Crystal record: Sb2Ga2SSe5 (P-3m1)

This crystal was built from In2Ga2SSe5 (C2/m; itself made from In2Se3 by substitution) by replacing In by Sb.

VASP relaxed the cell in r2SCAN+D3(BJ), with PBE PAW potentials (S, Ga_d, Se, Sb), a 450 eV cutoff, Gaussian smearing of 0.1 eV. A copy was also relaxed with BEEF-vdW (VASP).

Computing times, on virtual CPUs of a shared Intel Xeon server
Method | k-points | One run
r2SCAN+D3(BJ) (VASP) | 9×9×2 | not given
r2SCAN+D3(BJ) (GPAW) | 9×9×2 | 2.7 min on 8 CPUs
BEEF-vdW (VASP) | 9×9×2 | not given
LAK (VASP) | 9×9×2 | not given
HSE06+D3(BJ) (VASP) | 8×8×2 | not given
HSE12 (VASP) | 8×8×2 | not given
One run is the wall time to compute the 10-atom cell from scratch, at fixed geometry with those k-points, plus any analysis of its bands, orbitals and charges, which differs between methods. HSE06+D3(BJ) (VASP) takes its exact exchange from every second k-point along each axis. HSE12 (VASP) takes its exact exchange from every second k-point along each axis.

A machine-learned potential finds that this structure, once disturbed, distorts and gains at least 14 meV per atom. The formation energy's elemental references include the S8 molecule. BEEF-vdW is a GGA with nonlocal correlation for dispersion forces, fitted with surface chemistry in mind. The density of states is a broadened average over interpolated bands, and can be 20% or more from the value at the Fermi level itself.

Property | r2SCAN+D3(BJ) | BEEF-vdW
Formation energy (eV/atom) | −0.395 | −0.329
Volume per atom (Å³) | 23.69 | 26.07
Density of states at E_F (states/eV per atom) | 0.13 | 0.20
Highest phonon at Γ (cm⁻¹) | n/a | 239

It has no band gap in r2SCAN+D3(BJ). It has none in HSE06+D3(BJ) or HSE12 either.

At 0 K, BEEF-vdW finds it unstable, with imaginary vibration at the zone centre (down to 126i cm⁻¹).

The crystal is trigonal (P-3m1). Its primitive cell in fractional coordinates:
a, b, c = 3.812, 3.812, 18.824 Å; α, β, γ = 90°, 90°, 60°
S 0 0 0
Ga 0.6667 0.6667 0.4074
Ga 0.3333 0.3333 0.5926
Se 0.6667 0.6667 0.1842
Se 0.3333 0.3333 0.3431
Se 0 0 0.5
Se 0.6667 0.6667 0.6569
Se 0.3333 0.3333 0.8158
Sb 0.3333 0.3333 0.0975
Sb 0.6667 0.6667 0.9025